Relaxed structures: YSn3

One point defect at a time was put into YSn3: Y-on-Sn antisite; Sn interstitial. The perfect cell has 32 atoms. Its lattice was held, and the atoms relaxed.

A neutral Y-on-Sn antisite in YSn3 (Pm-3m), 32-atom cell, relaxed in r2SCAN:
{"group": "P4/mmm", "cell": {"a": 9.391, "c": 9.391}, "sites": [["Sn", "1b", 0, 0, 0.5], ["Sn", "1c", 0.5, 0.5, 0], ["Sn", "1d", 0.5, 0.5, 0.5], ["Sn", "2e", 0, 0.5, 0.5], ["Sn", "2f", 0, 0.5, 0], ["Sn", "8s", 0, 0.2464, 0.2388], ["Sn", "8t", 0.2457, 0.5, 0.2556], ["Y", "1a", 0, 0, 0], ["Y", "4j", 0.2685, 0.2685, 0], ["Y", "4k", 0.2468, 0.2468, 0.5]]}

A neutral Y-on-Sn antisite in YSn3 (Pm-3m), 32-atom cell, relaxed in PBEsol:
{"group": "P4/mmm", "cell": {"a": 9.29, "c": 9.29}, "sites": [["Sn", "1b", 0, 0, 0.5], ["Sn", "1c", 0.5, 0.5, 0], ["Sn", "1d", 0.5, 0.5, 0.5], ["Sn", "2e", 0, 0.5, 0.5], ["Sn", "2f", 0, 0.5, 0], ["Sn", "8s", 0, 0.2466, 0.2401], ["Sn", "8t", 0.2461, 0.5, 0.2547], ["Y", "1a", 0, 0, 0], ["Y", "4j", 0.2671, 0.2671, 0], ["Y", "4k", 0.248, 0.248, 0.5]]}

A neutral Sn interstitial in YSn3 (Pm-3m), 32-atom cell, relaxed in r2SCAN:
{"group": "P4/mmm", "cell": {"a": 9.391, "c": 9.391}, "sites": [["Sn", "1a", 0, 0, 0], ["Sn", "4l", 0, 0.3012, 0], ["Sn", "4m", 0, 0.2625, 0.5], ["Sn", "4n", 0.258, 0.5, 0], ["Sn", "4o", 0.2543, 0.5, 0.5], ["Sn", "8r", 0.2499, 0.2499, 0.2515], ["Y", "2g", 0, 0, 0.3074], ["Y", "2h", 0.5, 0.5, 0.2652], ["Y", "4i", 0, 0.5, 0.2751]]}

A neutral Sn interstitial in YSn3 (Pm-3m), 32-atom cell, relaxed in PBEsol:
{"group": "P4/mmm", "cell": {"a": 9.29, "c": 9.29}, "sites": [["Sn", "1a", 0, 0, 0], ["Sn", "4l", 0, 0.3014, 0], ["Sn", "4m", 0, 0.2622, 0.5], ["Sn", "4n", 0.2597, 0.5, 0], ["Sn", "4o", 0.2538, 0.5, 0.5], ["Sn", "8r", 0.2488, 0.2488, 0.2502], ["Y", "2g", 0, 0, 0.3072], ["Y", "2h", 0.5, 0.5, 0.266], ["Y", "4i", 0, 0.5, 0.2743]]}
